Relaxed structures: BaSrTi2O6

The amount of N in BaSrTi2O6 was varied, by putting it in place of one O atom (5-fold site) in cells of 20 and 10 atoms. In each cell the atoms and the lattice relaxed.

N substituting for O (5-fold site) in BaSrTi2O6 (R3m), 8.33% N, spin-polarized, relaxed in PBEsol (VASP):
20
Lattice="2.7881 4.8291 0 5.5865 -0.006 0.0097 -2.8109 1.6229 -9.148" pbc="T T T"
O -0.025 1.628 -9.076
O 1.365 4.036 -9.076
O 4.157 4.039 -9.08
Ba -0.011 6.445 -9.124
Ti 0.016 3.21 -8.008
Sr 2.809 4.817 -6.877
O 4.126 2.446 -6.805
O 1.324 2.455 -6.799
O 5.521 4.862 -6.805
Ti 2.805 1.6 -5.728
Ba -0.004 3.222 -4.551
O 1.381 0.812 -4.498
N 4.176 0.809 -4.514
O 2.775 3.227 -4.498
Ti 2.811 4.816 -3.419
Sr 2.791 1.608 -2.24
O 5.59 1.607 -2.207
O 4.207 4.01 -2.209
O 6.98 4.014 -2.207
Ti 5.608 3.201 -1.143

N substituting for O (5-fold site) in BaSrTi2O6 (R3m), 16.7% N, spin-polarized, relaxed in PBEsol (VASP):
10
Lattice="2.788 4.8289 0 -5.6127 0.0212 -0.0238 0.0317 -3.2376 4.5847" pbc="T T T"
Ba -5.603 0.016 0.001
O -2.811 0.016 0.054
O -1.419 2.426 0.054
N 1.386 2.419 0.053
Ti -2.769 1.598 1.134
Sr -2.777 -1.616 2.298
O -0.002 -1.606 2.347
O 1.39 0.805 2.347
O -1.415 0.817 2.35
Ti 0.029 -0.017 3.419
